Relaxed structures: Nb2AlC

In Nb2AlC, one C atom in 8 was replaced by B or N. All runs used one cell of 32 atoms, in which the atoms and the lattice relaxed.

B substituting for C in Nb2AlC (P63/mmc), 1 in 8, relaxed in PBEsol (VASP):
{"group": "P-3m1", "cell": {"a": 6.191, "c": 13.867}, "sites": [["Al", "2d", "1/3", "2/3", 0.2512], ["Al", "6i", 0.1672, 0.3345, 0.7496], ["B", "1a", 0, 0, 0], ["C", "1b", 0, 0, 0.5], ["C", "3e", 0, 0.5, 0], ["C", "3f", 0, 0.5, 0.5], ["Nb", "2d", "1/3", "2/3", 0.5883], ["Nb", "2d", "1/3", "2/3", 0.9114], ["Nb", "6i", 0.1666, 0.3332, 0.4112], ["Nb", "6i", 0.1686, 0.3371, 0.0903]]}

N substituting for C in Nb2AlC (P63/mmc), 1 in 8, relaxed in PBEsol (VASP):
{"group": "P-3m1", "cell": {"a": 6.173, "c": 13.831}, "sites": [["Al", "2d", "1/3", "2/3", 0.2493], ["Al", "6i", 0.1664, 0.3328, 0.7502], ["C", "1b", 0, 0, 0.5], ["C", "3e", 0, 0.5, 0], ["C", "3f", 0, 0.5, 0.5], ["N", "1a", 0, 0, 0], ["Nb", "2d", "1/3", "2/3", 0.5894], ["Nb", "2d", "1/3", "2/3", 0.9111], ["Nb", "6i", 0.1665, 0.3329, 0.0883], ["Nb", "6i", 0.1667, 0.3335, 0.4109]]}
